Crystal record: In4PAs2Sb (Cmmm)

The starting structure is that of InSb (Fm-3m), with 1/2 of the Sb replaced by As and 1/4 of the Sb replaced by P in one ordered arrangement.

Structure relaxed by r2SCAN in our DFT code. Also run on that structure: LDA (VASP). Relaxed separately: PBEsol (our DFT code) and the machine-learned potential PET-OMat-S.

Computing times, on virtual CPUs of a shared Intel Xeon (Granite Rapids) server
Method | k-points | One run
r2SCAN (our DFT code) | 6×6×10 | 47 s on 8 CPUs
r2SCAN (VASP) | 6×6×10 | not given
PBEsol (our DFT code) | 6×6×10 | 2.4 min on 1 CPU
LDA (VASP) | 6×6×10 | not given
r2SCAN+SOC (our DFT code) | 6×6×10 | 9.7 min on 2 CPUs
PET-OMat-S | n/a | 1 s on 1 CPU
One run is the wall time to compute the 8-atom cell from scratch, at fixed geometry with those k-points, plus any analysis of its bands, orbitals and charges, which differs between methods.

The density of states is a broadened average over interpolated bands, and can be 20% or more from the value at the Fermi level itself. The formation energy's elemental references include orthorhombic P.

The crystal is orthorhombic (Cmmm). Its primitive cell in JSON:
{"lattice_angstrom": [[4.1117, -5.756, 0.0], [4.1117, 5.756, 0.0], [0.0, 0.0, 4.0014]], "species": ["P", "As", "As", "In", "In", "In", "In", "Sb"], "fractional": [[0.0, 0.0, 0.0], [0.0, 0.5, 0.5], [0.5, 0.0, 0.5], [0.7602, 0.2398, 0.0], [0.2283, 0.2283, 0.5], [0.7717, 0.7717, 0.5], [0.2398, 0.7602, 0.0], [0.5, 0.5, 0.0]]}

Property | r2SCAN | PBEsol | PET-OMat-S | LDA
Formation energy (eV/atom) | −0.100 | −0.026 | 0.002 | n/a
Volume per atom (Å³) | 23.68 | 23.20 | 24.36 | n/a
Bulk modulus (GPa) | n/a | n/a | 56 | n/a
Density of states within 0.4 eV of E_F (states/eV per atom) | 0.46 | 0.49 | n/a | 0.51

It has no band gap in r2SCAN. The tight-binding model GFN1-xTB has no result, as it relaxes the crystal to another structure.

At 0 K, PET-OMat-S finds no imaginary vibration in a supercell of 16 atoms.